Crystal record: HfZrTi2Mo2N6 (Pm)

This crystal was derived from ZrTiMoN3 (Pm; itself made from TiN by substitution) by replacing 50% of the Zr by Hf in an ordered pattern.

How was it computed?
VASP relaxed the cell in r2SCAN, with PBE PAW potentials (N, Ti_sv, Zr_sv, Mo_sv, Hf_pv), a 520 eV cutoff, Gaussian smearing of 0.1 eV. A copy was also relaxed with PBE (GPAW) and the machine-learned potential MACE-MPA-0.

Computing times, on virtual CPUs of a shared server
Method | k-points | One run
r2SCAN (VASP) | 6×10×4 | not given
r2SCAN (GPAW) | 6×10×4 | 24 min on 8 CPUs
PBE (GPAW) | 6×10×4 | 6.6 min on 8 CPUs
rSCAN (VASP) | 6×10×4 | not given
MACE-MPA-0 | n/a | under 1 s on 1 CPU
One run is the wall time to compute the 12-atom cell from scratch, at fixed geometry with those k-points, plus any analysis of its bands, orbitals and charges, which differs between methods.

The density of states is a broadened average over interpolated bands, and can be 20% or more from the value at the Fermi level itself.

What does the calculation predict?
Method | Formation energy (eV/atom) | Volume per atom (Å³) | Bulk modulus (GPa) | Density of states within 0.4 eV of E_F (states/eV per atom)
r2SCAN | −1.444 | 10.59 | n/a | 0.30
PBE | −1.206 | 10.63 | n/a | 0.36
MACE-MPA-0 | −1.261 | 10.72 | 244 | n/a

It has no band gap in r2SCAN, and the states at the Fermi level are mainly Mo d and Ti d.

What is known of its stability?
At 0 K, MACE-MPA-0 finds no imaginary vibration in a supercell of 48 atoms.

Where are the atoms?
The crystal is monoclinic (Pm). Its primitive cell in extended XYZ format, in Å:
12
Lattice="5.4174 0 -0.0573 0 3.068 0 -0.0805 0 7.6451" pbc="T T T"
N 1.628 0 6.431
N 4.492 1.534 6.403
N 5.262 0 3.73
N 1.004 1.534 1.358
N 2.652 1.534 3.802
N 3.535 0 1.098
Ti 2.687 1.534 7.408
Ti 2.095 0 2.46
Hf 0.012 0 0.163
Zr 0.797 1.534 5.004
Mo 3.468 0 5.226
Mo 4.389 1.534 2.445